Relaxed structures: Tl3BiF6

Hydrostatic pressure was applied to Tl3BiF6. The atoms and the lattice relaxed at each pressure.

Tl3BiF6 (Fm-3m), at 0.5 GPa, relaxed in PBE (Quantum ESPRESSO):
{"group": "Fm-3m", "cell": {"a": 9.762}, "sites": [["Bi", "4a", 0, 0, 0], ["F", "24e", 0, 0, 0.2318], ["Tl", "4b", 0, 0, 0.5], ["Tl", "8c", 0.25, 0.25, 0.25]]}

Tl3BiF6 (Fm-3m), at 1 GPa, relaxed in PBE (Quantum ESPRESSO):
{"group": "Fm-3m", "cell": {"a": 9.711}, "sites": [["Bi", "4a", 0, 0, 0], ["F", "24e", 0, 0, 0.2325], ["Tl", "4b", 0, 0, 0.5], ["Tl", "8c", 0.25, 0.25, 0.25]]}

Tl3BiF6 (Fm-3m), at 2 GPa, relaxed in PBE (Quantum ESPRESSO):
{"group": "Fm-3m", "cell": {"a": 9.623}, "sites": [["Bi", "4a", 0, 0, 0], ["F", "24e", 0, 0, 0.2337], ["Tl", "4b", 0, 0, 0.5], ["Tl", "8c", 0.25, 0.25, 0.25]]}
